Relaxed structures: ZnS

A uniaxial stress strained ZnS along [1-100]. Positive strain is tensile. The atoms and the rest of the lattice relaxed, so that the only stress is the imposed one.

ZnS (P63mc), relaxed in HSE06 (VASP):
{"group": "P6_3mc", "cell": {"a": 3.834, "c": 12.543}, "sites": [["S", "2a", 0, 0, 0.1873], ["S", "2b", "1/3", "2/3", 0.4376], ["Zn", "2a", 0, 0, 0], ["Zn", "2b", "1/3", "2/3", 0.2501]]}

ZnS (P63mc), -1% uniaxial strain along [1-100], relaxed in HSE06 (VASP):
{"group": "Cmc2_1", "cell": {"a": 3.857, "b": 6.579, "c": 12.586}, "sites": [["S", "4a", 0, 0.0006, 0.3129], ["S", "4a", 0, 0.3369, 0.5626], ["Zn", "4a", 0, 0.0016, 0.4998], ["Zn", "4a", 0, 0.3347, 0.7497]]}

ZnS (P63mc), -1% uniaxial strain along [1-100], relaxed in r2SCAN (VASP):
{"group": "Cmc2_1", "cell": {"a": 3.822, "b": 6.529, "c": 12.487}, "sites": [["S", "4a", 0, 0.0008, 0.8131], ["S", "4a", 0, 0.3353, 0.5627], ["Zn", "4a", 0, 0.0001, 0.9996], ["Zn", "4a", 0, 0.3361, 0.7496]]}

ZnS (P63mc), -2% uniaxial strain along [1-100], relaxed in HSE06 (VASP):
{"group": "Cmc2_1", "cell": {"a": 3.861, "b": 6.512, "c": 12.567}, "sites": [["S", "4a", 0, 0.0011, 0.3131], ["S", "4a", 0, 0.3393, 0.5627], ["Zn", "4a", 0, 0.0021, 0.4996], ["Zn", "4a", 0, 0.3359, 0.7496]]}

ZnS (P63mc), -2% uniaxial strain along [1-100], relaxed in r2SCAN (VASP):
{"group": "Cmc2_1", "cell": {"a": 3.837, "b": 6.463, "c": 12.508}, "sites": [["S", "4a", 0, 0.0006, 0.3132], ["S", "4a", 0, 0.341, 0.563], ["Zn", "4a", 0, 0.0041, 0.4993], ["Zn", "4a", 0, 0.3366, 0.7495]]}

ZnS (P63mc), -3% uniaxial strain along [1-100], relaxed in HSE06 (VASP):
{"group": "Cmc2_1", "cell": {"a": 3.873, "b": 6.446, "c": 12.584}, "sites": [["S", "4a", 0, 0.0011, 0.3133], ["S", "4a", 0, 0.3429, 0.563], ["Zn", "4a", 0, 0.004, 0.4994], ["Zn", "4a", 0, 0.3377, 0.7494]]}

ZnS (P63mc), -3% uniaxial strain along [1-100], other dimensions held, relaxed in HSE06 (VASP):
{"group": "Cmc2_1", "cell": {"a": 3.837, "b": 6.446, "c": 12.551}, "sites": [["S", "4a", 0, 0.0012, 0.3134], ["S", "4a", 0, 0.341, 0.5631], ["Zn", "4a", 0, 0.0034, 0.4992], ["Zn", "4a", 0, 0.3364, 0.7492]]}

ZnS (P63mc), -3% uniaxial strain along [1-100], other dimensions held, relaxed in r2SCAN (VASP):
{"group": "Cmc2_1", "cell": {"a": 3.808, "b": 6.397, "c": 12.46}, "sites": [["S", "4a", 0, 0.0009, 0.3134], ["S", "4a", 0, 0.3419, 0.5632], ["Zn", "4a", 0, 0.0043, 0.4991], ["Zn", "4a", 0, 0.3369, 0.7493]]}
